Relaxed structures: In2GaAs2Sb

In In2GaAs2Sb, one Ga atom in 4 was replaced by Al, Si or Ge. All runs used one cell of 24 atoms, in which the atoms and the lattice relaxed.

In2GaAs2Sb (P-3m1), relaxed in r2SCAN:
{"group": "P-3m1", "cell": {"a": 3.969, "c": 10.246}, "sites": [["As", "2d", "1/3", "2/3", 0.1438], ["Ga", "1a", 0, 0, 0], ["In", "2d", "1/3", "2/3", 0.7002], ["Sb", "1b", 0, 0, 0.5]]}

In2GaAs2Sb (P-3m1), relaxed in PBEsol:
{"group": "P-3m1", "cell": {"a": 3.937, "c": 10.185}, "sites": [["As", "2d", "1/3", "2/3", 0.1416], ["Ga", "1a", 0, 0, 0], ["In", "2d", "1/3", "2/3", 0.6997], ["Sb", "1b", 0, 0, 0.5]]}

In2GaAs2Sb (P-3m1), relaxed in HSE06:
{"group": "P-3m1", "cell": {"a": 3.953, "c": 10.287}, "sites": [["As", "2d", "1/3", "2/3", 0.8565], ["Ga", "1a", 0, 0, 0], ["In", "2d", "1/3", "2/3", 0.2983], ["Sb", "1b", 0, 0, 0.5]]}

In2GaAs2Sb (P-3m1), relaxed in HSE03:
{"group": "P-3m1", "cell": {"a": 3.962, "c": 10.29}, "sites": [["As", "2d", "1/3", "2/3", 0.1434], ["Ga", "1a", 0, 0, 0], ["In", "2d", "1/3", "2/3", 0.7014], ["Sb", "1b", 0, 0, 0.5]]}

Al substituting for Ga in In2GaAs2Sb (P-3m1), 1 in 4, relaxed in r2SCAN:
{"group": "P-3m1", "cell": {"a": 7.924, "c": 10.25}, "sites": [["Al", "1a", 0, 0, 0], ["As", "2d", "1/3", "2/3", 0.1443], ["As", "6i", 0.1647, 0.3293, 0.8582], ["Ga", "3e", 0, 0.5, 0], ["In", "2d", "1/3", "2/3", 0.7018], ["In", "6i", 0.1668, 0.3335, 0.3001], ["Sb", "1b", 0, 0, 0.5], ["Sb", "3f", 0, 0.5, 0.5]]}

Al substituting for Ga in In2GaAs2Sb (P-3m1), 1 in 4, relaxed in PBEsol:
{"group": "P-3m1", "cell": {"a": 7.865, "c": 10.192}, "sites": [["Al", "1a", 0, 0, 0], ["As", "2d", "1/3", "2/3", 0.1417], ["As", "6i", 0.1648, 0.3296, 0.86], ["Ga", "3e", 0, 0.5, 0], ["In", "2d", "1/3", "2/3", 0.7014], ["In", "6i", 0.1668, 0.3335, 0.3007], ["Sb", "1b", 0, 0, 0.5], ["Sb", "3f", 0, 0.5, 0.5]]}

Al substituting for Ga in In2GaAs2Sb (P-3m1), 1 in 4, relaxed in HSE06:
{"group": "P-3m1", "cell": {"a": 7.893, "c": 10.285}, "sites": [["Al", "1a", 0, 0, 0], ["As", "2d", "1/3", "2/3", 0.1437], ["As", "6i", 0.1646, 0.3291, 0.8585], ["Ga", "3e", 0, 0.5, 0], ["In", "2d", "1/3", "2/3", 0.7035], ["In", "6i", 0.1668, 0.3335, 0.2989], ["Sb", "1b", 0, 0, 0.5], ["Sb", "3f", 0, 0.5, 0.5]]}

Al substituting for Ga in In2GaAs2Sb (P-3m1), 1 in 4, relaxed in HSE03:
{"group": "P-3m1", "cell": {"a": 7.91, "c": 10.293}, "sites": [["Al", "1a", 0, 0, 0], ["As", "2d", "1/3", "2/3", 0.1436], ["As", "6i", 0.1645, 0.329, 0.8587], ["Ga", "3e", 0, 0.5, 0], ["In", "2d", "1/3", "2/3", 0.7033], ["In", "6i", 0.1668, 0.3335, 0.299], ["Sb", "1b", 0, 0, 0.5], ["Sb", "3f", 0, 0.5, 0.5]]}

Si substituting for Ga in In2GaAs2Sb (P-3m1), 1 in 4, relaxed in r2SCAN:
{"group": "P-3m1", "cell": {"a": 7.896, "c": 10.286}, "sites": [["As", "2d", "1/3", "2/3", 0.144], ["As", "6i", 0.1625, 0.325, 0.8614], ["Ga", "3e", 0, 0.5, 0], ["In", "2d", "1/3", "2/3", 0.6995], ["In", "6i", 0.1669, 0.3337, 0.3003], ["Sb", "1b", 0, 0, 0.5], ["Sb", "3f", 0, 0.5, 0.5], ["Si", "1a", 0, 0, 0]]}

Si substituting for Ga in In2GaAs2Sb (P-3m1), 1 in 4, relaxed in PBEsol:
{"group": "P-3m1", "cell": {"a": 7.822, "c": 10.26}, "sites": [["As", "2d", "1/3", "2/3", 0.1424], ["As", "6i", 0.1622, 0.3244, 0.8634], ["Ga", "3e", 0, 0.5, 0], ["In", "2d", "1/3", "2/3", 0.7008], ["In", "6i", 0.1668, 0.3335, 0.3005], ["Sb", "1b", 0, 0, 0.5], ["Sb", "3f", 0, 0.5, 0.5], ["Si", "1a", 0, 0, 0]]}

Si substituting for Ga in In2GaAs2Sb (P-3m1), 1 in 4, relaxed in HSE06:
{"group": "P-3m1", "cell": {"a": 7.864, "c": 10.311}, "sites": [["As", "2d", "1/3", "2/3", 0.144], ["As", "6i", 0.1618, 0.3236, 0.8627], ["Ga", "3e", 0, 0.5, 0], ["In", "2d", "1/3", "2/3", 0.7011], ["In", "6i", 0.1669, 0.3337, 0.2991], ["Sb", "1b", 0, 0, 0.5], ["Sb", "3f", 0, 0.5, 0.5], ["Si", "1a", 0, 0, 0]]}

Si substituting for Ga in In2GaAs2Sb (P-3m1), 1 in 4, relaxed in HSE03:
{"group": "P-3m1", "cell": {"a": 7.877, "c": 10.327}, "sites": [["As", "2d", "1/3", "2/3", 0.1439], ["As", "6i", 0.1618, 0.3236, 0.8629], ["Ga", "3e", 0, 0.5, 0], ["In", "2d", "1/3", "2/3", 0.7012], ["In", "6i", 0.1669, 0.3337, 0.2992], ["Sb", "1b", 0, 0, 0.5], ["Sb", "3f", 0, 0.5, 0.5], ["Si", "1a", 0, 0, 0]]}

Ge substituting for Ga in In2GaAs2Sb (P-3m1), 1 in 4, relaxed in r2SCAN:
{"group": "P-3m1", "cell": {"a": 7.935, "c": 10.275}, "sites": [["As", "2d", "1/3", "2/3", 0.1435], ["As", "6i", 0.1676, 0.3352, 0.8555], ["Ga", "3e", 0, 0.5, 0], ["Ge", "1a", 0, 0, 0], ["In", "2d", "1/3", "2/3", 0.6976], ["In", "6i", 0.1668, 0.3336, 0.2993], ["Sb", "1b", 0, 0, 0.5], ["Sb", "3f", 0, 0.5, 0.5]]}

Ge substituting for Ga in In2GaAs2Sb (P-3m1), 1 in 4, relaxed in PBEsol:
{"group": "P-3m1", "cell": {"a": 7.869, "c": 10.225}, "sites": [["As", "2d", "1/3", "2/3", 0.141], ["As", "6i", 0.1676, 0.3351, 0.8577], ["Ga", "3e", 0, 0.5, 0], ["Ge", "1a", 0, 0, 0], ["In", "2d", "1/3", "2/3", 0.6974], ["In", "6i", 0.1668, 0.3335, 0.2998], ["Sb", "1b", 0, 0, 0.5], ["Sb", "3f", 0, 0.5, 0.5]]}

Ge substituting for Ga in In2GaAs2Sb (P-3m1), 1 in 4, relaxed in HSE06:
{"group": "P-3m1", "cell": {"a": 7.9, "c": 10.317}, "sites": [["As", "2d", "1/3", "2/3", 0.1435], ["As", "6i", 0.1675, 0.335, 0.856], ["Ga", "3e", 0, 0.5, 0], ["Ge", "1a", 0, 0, 0], ["In", "2d", "1/3", "2/3", 0.6989], ["In", "6i", 0.1668, 0.3337, 0.2981], ["Sb", "1b", 0, 0, 0.5], ["Sb", "3f", 0, 0.5, 0.5]]}

Ge substituting for Ga in In2GaAs2Sb (P-3m1), 1 in 4, relaxed in HSE03:
{"group": "P-3m1", "cell": {"a": 7.915, "c": 10.328}, "sites": [["As", "2d", "1/3", "2/3", 0.1432], ["As", "6i", 0.1674, 0.3349, 0.8563], ["Ga", "3e", 0, 0.5, 0], ["Ge", "1a", 0, 0, 0], ["In", "2d", "1/3", "2/3", 0.6988], ["In", "6i", 0.1668, 0.3336, 0.2982], ["Sb", "1b", 0, 0, 0.5], ["Sb", "3f", 0, 0.5, 0.5]]}
